Relaxed structures: SrMg2In9

One point defect at a time was put into SrMg2In9: Sr-on-Mg antisite; In-on-Mg antisite; Sr-on-In antisite (site 3 of 4). The perfect cell has 24 atoms. Its lattice was held, and the atoms relaxed.

SrMg2In9 (P4/mmm), relaxed in r2SCAN:
{"group": "P4/mmm", "cell": {"a": 4.67, "c": 14.019}, "sites": [["In", "1c", 0.5, 0.5, 0], ["In", "2e", 0, 0.5, 0.5], ["In", "2h", 0.5, 0.5, 0.3373], ["In", "4i", 0, 0.5, 0.1807], ["Mg", "2g", 0, 0, 0.3365], ["Sr", "1a", 0, 0, 0]]}

SrMg2In9 (P4/mmm), relaxed in PBEsol:
{"group": "P4/mmm", "cell": {"a": 4.631, "c": 13.901}, "sites": [["In", "1c", 0.5, 0.5, 0], ["In", "2e", 0, 0.5, 0.5], ["In", "2h", 0.5, 0.5, 0.3367], ["In", "4i", 0, 0.5, 0.1789], ["Mg", "2g", 0, 0, 0.3361], ["Sr", "1a", 0, 0, 0]]}

SrMg2In9 (P4/mmm), relaxed in r2SCAN+D3(BJ)-ATM+SOC:
{"group": "P4/mmm", "cell": {"a": 4.642, "c": 13.924}, "sites": [["In", "1c", 0.5, 0.5, 0], ["In", "2e", 0, 0.5, 0.5], ["In", "2h", 0.5, 0.5, 0.3373], ["In", "4i", 0, 0.5, 0.1804], ["Mg", "2g", 0, 0, 0.3367], ["Sr", "1a", 0, 0, 0]]}

A neutral Sr-on-Mg antisite in SrMg2In9 (P4/mmm), 24-atom cell, relaxed in r2SCAN:
{"group": "I4mm", "cell": {"a": 6.604, "c": 28.038}, "sites": [["In", "4b", 0, 0.5, 0.1685], ["In", "4b", 0, 0.5, 0.3348], ["In", "4b", 0, 0.5, 0.4906], ["In", "8c", 0.236, 0.236, 0.2459], ["In", "8c", 0.2432, 0.2432, 0.5924], ["In", "8c", 0.2495, 0.2495, 0.413], ["Mg", "2a", 0, 0, 0.1636], ["Mg", "2a", 0, 0, 0.3353], ["Mg", "2a", 0, 0, 0.6742], ["Sr", "2a", 0, 0, 0.0061], ["Sr", "2a", 0, 0, 0.5029], ["Sr", "2a", 0, 0, 0.8248]]}

A neutral Sr-on-Mg antisite in SrMg2In9 (P4/mmm), 24-atom cell, relaxed in PBEsol:
{"group": "I4mm", "cell": {"a": 6.549, "c": 27.802}, "sites": [["In", "4b", 0, 0.5, 0.1679], ["In", "4b", 0, 0.5, 0.3342], ["In", "4b", 0, 0.5, 0.4949], ["In", "8c", 0.238, 0.238, 0.2465], ["In", "8c", 0.2453, 0.2453, 0.5903], ["In", "8c", 0.2495, 0.2495, 0.4137], ["Mg", "2a", 0, 0, 0.1641], ["Mg", "2a", 0, 0, 0.3354], ["Mg", "2a", 0, 0, 0.6721], ["Sr", "2a", 0, 0, 0.0041], ["Sr", "2a", 0, 0, 0.502], ["Sr", "2a", 0, 0, 0.826]]}

A neutral Sr-on-Mg antisite in SrMg2In9 (P4/mmm), 24-atom cell, relaxed in r2SCAN+D3(BJ)-ATM+SOC:
{"group": "I4mm", "cell": {"a": 6.565, "c": 27.848}, "sites": [["In", "4b", 0, 0.5, 0.1683], ["In", "4b", 0, 0.5, 0.3343], ["In", "4b", 0, 0.5, 0.4922], ["In", "8c", 0.2365, 0.2365, 0.2461], ["In", "8c", 0.2439, 0.2439, 0.5918], ["In", "8c", 0.2493, 0.2493, 0.4132], ["Mg", "2a", 0, 0, 0.1637], ["Mg", "2a", 0, 0, 0.3352], ["Mg", "2a", 0, 0, 0.6737], ["Sr", "2a", 0, 0, 0.0055], ["Sr", "2a", 0, 0, 0.5027], ["Sr", "2a", 0, 0, 0.8252]]}

A neutral In-on-Mg antisite in SrMg2In9 (P4/mmm), 24-atom cell, relaxed in r2SCAN:
{"group": "I4mm", "cell": {"a": 6.604, "c": 28.038}, "sites": [["In", "2a", 0, 0, 0.8335], ["In", "4b", 0, 0.5, 0.0014], ["In", "4b", 0, 0.5, 0.1674], ["In", "4b", 0, 0.5, 0.3312], ["In", "8c", 0.2475, 0.2475, 0.4115], ["In", "8c", 0.2487, 0.2487, 0.5904], ["In", "8c", 0.2488, 0.2488, 0.2478], ["Mg", "2a", 0, 0, 0.1661], ["Mg", "2a", 0, 0, 0.3314], ["Mg", "2a", 0, 0, 0.6678], ["Sr", "2a", 0, 0, 0.0012], ["Sr", "2a", 0, 0, 0.5012]]}

A neutral In-on-Mg antisite in SrMg2In9 (P4/mmm), 24-atom cell, relaxed in PBEsol:
{"group": "I4mm", "cell": {"a": 6.549, "c": 27.802}, "sites": [["In", "2a", 0, 0, 0.8332], ["In", "4b", 0, 0.5, 0.0013], ["In", "4b", 0, 0.5, 0.1672], ["In", "4b", 0, 0.5, 0.3315], ["In", "8c", 0.2482, 0.2482, 0.4123], ["In", "8c", 0.2486, 0.2486, 0.5895], ["In", "8c", 0.2488, 0.2488, 0.2481], ["Mg", "2a", 0, 0, 0.166], ["Mg", "2a", 0, 0, 0.3318], ["Mg", "2a", 0, 0, 0.6677], ["Sr", "2a", 0, 0, 0.0012], ["Sr", "2a", 0, 0, 0.5009]]}

A neutral In-on-Mg antisite in SrMg2In9 (P4/mmm), 24-atom cell, relaxed in r2SCAN+D3(BJ)-ATM+SOC:
{"group": "I4mm", "cell": {"a": 6.565, "c": 27.848}, "sites": [["In", "2a", 0, 0, 0.8335], ["In", "4b", 0, 0.5, 0.0013], ["In", "4b", 0, 0.5, 0.1675], ["In", "4b", 0, 0.5, 0.3311], ["In", "8c", 0.2474, 0.2474, 0.4116], ["In", "8c", 0.2488, 0.2488, 0.2478], ["In", "8c", 0.249, 0.249, 0.5903], ["Mg", "2a", 0, 0, 0.1663], ["Mg", "2a", 0, 0, 0.3312], ["Mg", "2a", 0, 0, 0.6678], ["Sr", "2a", 0, 0, 0.0011], ["Sr", "2a", 0, 0, 0.5012]]}

A neutral Sr-on-In antisite (site 3 of 4) in SrMg2In9 (P4/mmm), 24-atom cell, relaxed in r2SCAN:
{"group": "I4mm", "cell": {"a": 6.604, "c": 28.038}, "sites": [["In", "2a", 0, 0, 0.1672], ["In", "2a", 0, 0, 0.3369], ["In", "2a", 0, 0, 0.4792], ["In", "2a", 0, 0, 0.6743], ["In", "2a", 0, 0, 0.9928], ["In", "8c", 0.2354, 0.2354, 0.2481], ["In", "8c", 0.2421, 0.2421, 0.9111], ["In", "8c", 0.2444, 0.2444, 0.5931], ["Mg", "4b", 0, 0.5, 0.1688], ["Mg", "4b", 0, 0.5, 0.3341], ["Sr", "2a", 0, 0, 0.8239], ["Sr", "4b", 0, 0.5, 0.0053]]}

A neutral Sr-on-In antisite (site 3 of 4) in SrMg2In9 (P4/mmm), 24-atom cell, relaxed in PBEsol:
{"group": "I4mm", "cell": {"a": 6.549, "c": 27.802}, "sites": [["In", "2a", 0, 0, 0.1664], ["In", "2a", 0, 0, 0.3367], ["In", "2a", 0, 0, 0.4833], ["In", "2a", 0, 0, 0.6731], ["In", "2a", 0, 0, 0.997], ["In", "8c", 0.2369, 0.2369, 0.2481], ["In", "8c", 0.243, 0.243, 0.9123], ["In", "8c", 0.2447, 0.2447, 0.5911], ["Mg", "4b", 0, 0.5, 0.168], ["Mg", "4b", 0, 0.5, 0.3342], ["Sr", "2a", 0, 0, 0.8248], ["Sr", "4b", 0, 0.5, 0.0042]]}

A neutral Sr-on-In antisite (site 3 of 4) in SrMg2In9 (P4/mmm), 24-atom cell, relaxed in r2SCAN+D3(BJ)-ATM+SOC:
{"group": "I4mm", "cell": {"a": 6.565, "c": 27.848}, "sites": [["In", "2a", 0, 0, 0.167], ["In", "2a", 0, 0, 0.3368], ["In", "2a", 0, 0, 0.4803], ["In", "2a", 0, 0, 0.6742], ["In", "2a", 0, 0, 0.9945], ["In", "8c", 0.2357, 0.2357, 0.2481], ["In", "8c", 0.2421, 0.2421, 0.9113], ["In", "8c", 0.2444, 0.2444, 0.5927], ["Mg", "4b", 0, 0.5, 0.1686], ["Mg", "4b", 0, 0.5, 0.3337], ["Sr", "2a", 0, 0, 0.824], ["Sr", "4b", 0, 0.5, 0.005]]}
